Computed properties of Mn2SiB (Pmn21)

This crystal was built from Mn2GaB (Pmn21; itself made from TiB by substitution) by replacing Ga by Si.

The geometry is from PBEsol (VASP, 520 eV cutoff) under symmetry constraints. Values from the machine-learned potential MACE-MPA-0 follow a separate relaxation.

Computing times, on virtual CPUs of a shared AMD EPYC server
Method | k-points | One run
PBEsol (VASP) | 14×6×9 | 3.9 min on 6 CPUs
MACE-MPA-0 | n/a | under 1 s on 1 CPU
One run is the wall time to compute the 8-atom cell from scratch, at fixed geometry with those k-points, plus any analysis of its bands, orbitals and charges, which differs between methods.

The formation energy's elemental references include antiferromagnetic fcc Mn. The density of states is a broadened average over interpolated bands, and can be 20% or more from the value at the Fermi level itself. Bulk Mn2SiB was computed with parallel spins. At its relaxed geometry under PBEsol, the lower of two antiparallel starts ends about 40 meV per magnetic atom higher, and no other order was tried.

Property | PBEsol | MACE-MPA-0
Formation energy (eV/atom) | −0.297 | −0.277
Spin moment per atom (μB) | 0.82 | n/a
Volume per atom (Å³) | 10.02 | 10.12
Bulk modulus (GPa) | n/a | 177
Density of states at E_F (states/eV per atom) | 0.55 | n/a

It has no band gap in PBEsol, and the states at the Fermi level are mainly Mn d.

At 0 K, MACE-MPA-0 finds no imaginary vibration in a supercell of 32 atoms.

The crystal is orthorhombic (Pmn21). Its primitive cell in fractional coordinates:
a, b, c = 3.036, 5.996, 4.402 Å; α, β, γ = 90°, 90°, 90°
B 0.5 0.3085 0.1669
B 0 0.6915 0.6669
Mn 0 0.1034 0.3617
Mn 0.5 0.4481 0.6128
Mn 0.5 0.8966 0.8617
Mn 0 0.5519 0.1128
Si 0 0.2045 0.8586
Si 0.5 0.7955 0.3586